Relaxed structures: K2SnBr6

Biaxial strain was applied to K2SnBr6 in the (001) plane. Positive strain is tensile. The atoms and the rest of the lattice relaxed, so that the only stress is the imposed one.

K2SnBr6 (Fm-3m), -1.6% biaxial strain in the (001) plane, relaxed in r2SCAN (VASP):
{"group": "I4/mmm", "cell": {"a": 7.4, "c": 10.818}, "sites": [["Br", "4e", 0, 0, 0.2427], ["Br", "8h", 0.249, 0.249, 0], ["K", "4d", 0, 0.5, 0.25], ["Sn", "2a", 0, 0, 0]]}

K2SnBr6 (Fm-3m), -1.6% biaxial strain in the (001) plane, relaxed in PBEsol (GPAW):
{"group": "I4/mmm", "cell": {"a": 7.319, "c": 10.701}, "sites": [["Br", "4e", 0, 0, 0.2448], ["Br", "8h", 0.2486, 0.2486, 0.5], ["K", "4d", 0, 0.5, 0.25], ["Sn", "2a", 0, 0, 0]]}

K2SnBr6 (Fm-3m), -0.8% biaxial strain in the (001) plane, relaxed in r2SCAN (VASP):
{"group": "I4/mmm", "cell": {"a": 7.46, "c": 10.728}, "sites": [["Br", "4e", 0, 0, 0.2443], ["Br", "8h", 0.2475, 0.2475, 0], ["K", "4d", 0, 0.5, 0.25], ["Sn", "2a", 0, 0, 0]]}

K2SnBr6 (Fm-3m), -0.8% biaxial strain in the (001) plane, relaxed in PBEsol (GPAW):
{"group": "I4/mmm", "cell": {"a": 7.378, "c": 10.611}, "sites": [["Br", "4e", 0, 0, 0.2464], ["Br", "8h", 0.2498, 0.2498, 0], ["K", "4d", 0, 0.5, 0.25], ["Sn", "2a", 0, 0, 0]]}

K2SnBr6 (Fm-3m), +0.8% biaxial strain in the (001) plane, relaxed in r2SCAN (VASP):
{"group": "I4/mmm", "cell": {"a": 7.58, "c": 10.542}, "sites": [["Br", "4e", 0, 0, 0.2477], ["Br", "8h", 0.2444, 0.2444, 0], ["K", "4d", 0, 0.5, 0.25], ["Sn", "2a", 0, 0, 0]]}

K2SnBr6 (Fm-3m), +0.8% biaxial strain in the (001) plane, relaxed in PBEsol (GPAW):
{"group": "I4/mmm", "cell": {"a": 7.497, "c": 10.425}, "sites": [["Br", "4e", 0, 0, 0.25], ["Br", "8h", 0.2466, 0.2466, 0], ["K", "4d", 0, 0.5, 0.25], ["Sn", "2a", 0, 0, 0]]}

K2SnBr6 (Fm-3m), +1.6% biaxial strain in the (001) plane, relaxed in r2SCAN (VASP):
{"group": "I4/mmm", "cell": {"a": 7.641, "c": 10.446}, "sites": [["Br", "4e", 0, 0, 0.2496], ["Br", "8h", 0.2429, 0.2429, 0], ["K", "4d", 0, 0.5, 0.25], ["Sn", "2a", 0, 0, 0]]}

K2SnBr6 (Fm-3m), +1.6% biaxial strain in the (001) plane, relaxed in PBEsol (GPAW):
{"group": "I4/mmm", "cell": {"a": 7.557, "c": 10.325}, "sites": [["Br", "4e", 0, 0, 0.2521], ["Br", "8h", 0.245, 0.245, 0], ["K", "4d", 0, 0.5, 0.25], ["Sn", "2a", 0, 0, 0]]}

K2SnBr6 (Fm-3m), +1.6% biaxial strain in the (001) plane, other dimensions held, relaxed in r2SCAN (VASP):
{"group": "I4/mmm", "cell": {"a": 7.641, "c": 10.635}, "sites": [["Br", "4e", 0, 0, 0.246], ["Br", "8h", 0.2429, 0.2429, 0], ["K", "4d", 0, 0.5, 0.25], ["Sn", "2a", 0, 0, 0]]}

K2SnBr6 (Fm-3m), +1.6% biaxial strain in the (001) plane, other dimensions held, relaxed in PBEsol (GPAW):
{"group": "I4/mmm", "cell": {"a": 7.557, "c": 10.519}, "sites": [["Br", "4e", 0, 0, 0.2483], ["Br", "8h", 0.245, 0.245, 0], ["K", "4d", 0, 0.5, 0.25], ["Sn", "2a", 0, 0, 0]]}
